Relaxed structures: NiAuIn2

In NiAuIn2, every Au atom was replaced by Cu or Ag. Each began in the structure of NiAuIn2, and the atoms and the lattice relaxed within its symmetry.

NiAuIn2 (P2/m), relaxed in LDA (SIESTA):
{"group": "P2/m", "cell": {"a": 5.515, "b": 4.46, "c": 9.244, "beta": 90.31}, "sites": [["Au", "1a", 0, 0, 0], ["Au", "2m", 0.2535, 0, 0.2603], ["In", "2m", 0.2537, 0, 0.74], ["In", "2n", 0.2491, 0.5, 0.4458], ["In", "2n", 0.2753, 0.5, 0.0783], ["Ni", "1c", 0, 0, 0.5], ["Ni", "1d", 0.5, 0, 0], ["Ni", "1g", 0.5, 0, 0.5]]}

NiCuIn2 (P2/m), relaxed in LDA (SIESTA):
{"group": "P2/m", "cell": {"a": 5.252, "b": 4.354, "c": 8.87, "beta": 90.94}, "sites": [["Cu", "1a", 0, 0, 0], ["Cu", "2m", 0.2451, 0, 0.251], ["In", "2m", 0.2564, 0, 0.7467], ["In", "2n", 0.2476, 0.5, 0.4257], ["In", "2n", 0.2592, 0.5, 0.0793], ["Ni", "1c", 0, 0, 0.5], ["Ni", "1d", 0.5, 0, 0], ["Ni", "1g", 0.5, 0, 0.5]]}

NiAgIn2 (P2/m), relaxed in LDA (SIESTA):
{"group": "P2/m", "cell": {"a": 5.515, "b": 4.436, "c": 9.212, "beta": 91.11}, "sites": [["Ag", "1a", 0, 0, 0], ["Ag", "2m", 0.2454, 0, 0.2583], ["In", "2m", 0.2608, 0, 0.7412], ["In", "2n", 0.248, 0.5, 0.4456], ["In", "2n", 0.276, 0.5, 0.0771], ["Ni", "1c", 0, 0, 0.5], ["Ni", "1d", 0.5, 0, 0], ["Ni", "1g", 0.5, 0, 0.5]]}

NiCuIn2 (P2/m), held on the lattice of NiAuIn2, relaxed in PBEsol (VASP):
{"group": "P2/m", "cell": {"a": 5.576, "b": 4.487, "c": 9.274, "beta": 90.43}, "sites": [["Cu", "1a", 0, 0, 0], ["Cu", "2m", 0.2456, 0, 0.2521], ["In", "2m", 0.2578, 0, 0.7459], ["In", "2n", 0.2485, 0.5, 0.4288], ["In", "2n", 0.26, 0.5, 0.0775], ["Ni", "1c", 0, 0, 0.5], ["Ni", "1d", 0.5, 0, 0], ["Ni", "1g", 0.5, 0, 0.5]]}

NiCuIn2 (P2/m), held on the lattice of NiAuIn2, relaxed in LDA (SIESTA):
{"group": "P2/m", "cell": {"a": 5.515, "b": 4.461, "c": 9.241, "beta": 90.29}, "sites": [["Cu", "1a", 0, 0, 0], ["Cu", "2m", 0.2452, 0, 0.2517], ["In", "2m", 0.2576, 0, 0.7459], ["In", "2n", 0.2487, 0.5, 0.4277], ["In", "2n", 0.2597, 0.5, 0.0783], ["Ni", "1c", 0, 0, 0.5], ["Ni", "1d", 0.5, 0, 0], ["Ni", "1g", 0.5, 0, 0.5]]}
